Relaxed structures: PtAl2

In PtAl2, every Pt atom was replaced by Co, Ru or Ir. Each began in the structure of PtAl2, and the atoms and the lattice relaxed within its symmetry.

PtAl2 (Fm-3m), relaxed in LDA (GPAW):
{"group": "Fm-3m", "cell": {"a": 5.859}, "sites": [["Al", "8c", 0.25, 0.25, 0.25], ["Pt", "4a", 0, 0, 0]]}

PtAl2 (Fm-3m), relaxed in SCAN+rVV10 (VASP):
{"group": "Fm-3m", "cell": {"a": 5.857}, "sites": [["Al", "8c", 0.25, 0.25, 0.25], ["Pt", "4a", 0, 0, 0]]}

PtAl2 (Fm-3m), relaxed in SCAN (GPAW):
{"group": "Fm-3m", "cell": {"a": 5.868}, "sites": [["Al", "8c", 0.25, 0.25, 0.25], ["Pt", "4a", 0, 0, 0]]}

PtAl2 (Fm-3m), relaxed in HSE12s (VASP):
{"group": "Fm-3m", "cell": {"a": 5.888}, "sites": [["Al", "8c", 0.25, 0.25, 0.25], ["Pt", "4a", 0, 0, 0]]}

CoAl2 (Fm-3m), relaxed in SCAN+rVV10 (VASP):
{"group": "Fm-3m", "cell": {"a": 5.574}, "sites": [["Al", "8c", 0.25, 0.25, 0.25], ["Co", "4a", 0, 0, 0]]}

CoAl2 (Fm-3m), relaxed in SCAN (GPAW):
{"group": "Fm-3m", "cell": {"a": 5.592}, "sites": [["Al", "8c", 0.25, 0.25, 0.25], ["Co", "4a", 0, 0, 0]]}

CoAl2 (Fm-3m), relaxed in HSE12s (VASP):
{"group": "Fm-3m", "cell": {"a": 5.564}, "sites": [["Al", "8c", 0.25, 0.25, 0.25], ["Co", "4a", 0, 0, 0]]}

RuAl2 (Fm-3m), unstable to distortion according to a learned potential, relaxed in r2SCAN (VASP):
{"group": "Fm-3m", "cell": {"a": 5.82}, "sites": [["Al", "8c", 0.25, 0.25, 0.25], ["Ru", "4a", 0, 0, 0]]}

RuAl2 (Fm-3m), unstable to distortion according to a learned potential, relaxed in SCAN+rVV10 (VASP):
{"group": "Fm-3m", "cell": {"a": 5.782}, "sites": [["Al", "8c", 0.25, 0.25, 0.25], ["Ru", "4a", 0, 0, 0]]}

RuAl2 (Fm-3m), unstable to distortion according to a learned potential, relaxed in SCAN (GPAW):
{"group": "Fm-3m", "cell": {"a": 5.795}, "sites": [["Al", "8c", 0.25, 0.25, 0.25], ["Ru", "4a", 0, 0, 0]]}

RuAl2 (Fm-3m), unstable to distortion according to a learned potential, relaxed in HSE12s (VASP):
{"group": "Fm-3m", "cell": {"a": 5.781}, "sites": [["Al", "8c", 0.25, 0.25, 0.25], ["Ru", "4a", 0, 0, 0]]}

RuAl2 (Fm-3m), unstable to distortion according to a learned potential, relaxed in HSE06 (VASP):
{"group": "Fm-3m", "cell": {"a": 5.802}, "sites": [["Al", "8c", 0.25, 0.25, 0.25], ["Ru", "4a", 0, 0, 0]]}

IrAl2 (Fm-3m), relaxed in r2SCAN (VASP):
{"group": "Fm-3m", "cell": {"a": 5.851}, "sites": [["Al", "8c", 0.25, 0.25, 0.25], ["Ir", "4a", 0, 0, 0]]}

IrAl2 (Fm-3m), relaxed in SCAN+rVV10 (VASP):
{"group": "Fm-3m", "cell": {"a": 5.812}, "sites": [["Al", "8c", 0.25, 0.25, 0.25], ["Ir", "4a", 0, 0, 0]]}

IrAl2 (Fm-3m), relaxed in SCAN (GPAW):
{"group": "Fm-3m", "cell": {"a": 5.818}, "sites": [["Al", "8c", 0.25, 0.25, 0.25], ["Ir", "4a", 0, 0, 0]]}

IrAl2 (Fm-3m), relaxed in HSE12s (VASP):
{"group": "Fm-3m", "cell": {"a": 5.834}, "sites": [["Al", "8c", 0.25, 0.25, 0.25], ["Ir", "4a", 0, 0, 0]]}

IrAl2 (Fm-3m), relaxed in HSE06 (VASP):
{"group": "Fm-3m", "cell": {"a": 5.85}, "sites": [["Al", "8c", 0.25, 0.25, 0.25], ["Ir", "4a", 0, 0, 0]]}

RuAl2 (Fm-3m), held on the lattice of PtAl2, relaxed in r2SCAN (VASP):
{"group": "Fm-3m", "cell": {"a": 5.901}, "sites": [["Al", "8c", 0.25, 0.25, 0.25], ["Ru", "4a", 0, 0, 0]]}

RuAl2 (Fm-3m), held on the lattice of PtAl2, relaxed in PBEsol (Quantum ESPRESSO):
{"group": "Fm-3m", "cell": {"a": 5.892}, "sites": [["Al", "8c", 0.25, 0.25, 0.25], ["Ru", "4a", 0, 0, 0]]}

RuAl2 (Fm-3m), held on the lattice of PtAl2, relaxed in SCAN+rVV10 (VASP):
{"group": "Fm-3m", "cell": {"a": 5.858}, "sites": [["Al", "8c", 0.25, 0.25, 0.25], ["Ru", "4a", 0, 0, 0]]}

RuAl2 (Fm-3m), held on the lattice of PtAl2, relaxed in SCAN (GPAW):
{"group": "Fm-3m", "cell": {"a": 5.868}, "sites": [["Al", "8c", 0.25, 0.25, 0.25], ["Ru", "4a", 0, 0, 0]]}

RuAl2 (Fm-3m), held on the lattice of PtAl2, relaxed in HSE12s (VASP):
{"group": "Fm-3m", "cell": {"a": 5.888}, "sites": [["Al", "8c", 0.25, 0.25, 0.25], ["Ru", "4a", 0, 0, 0]]}

RuAl2 (Fm-3m), held on the lattice of PtAl2, relaxed in HSE06 (VASP):
{"group": "Fm-3m", "cell": {"a": 5.903}, "sites": [["Al", "8c", 0.25, 0.25, 0.25], ["Ru", "4a", 0, 0, 0]]}

RuAl2 (Fm-3m), held on the lattice of PtAl2, relaxed in LDA (SIESTA):
{"group": "Fm-3m", "cell": {"a": 5.865}, "sites": [["Al", "8c", 0.25, 0.25, 0.25], ["Ru", "4a", 0, 0, 0]]}
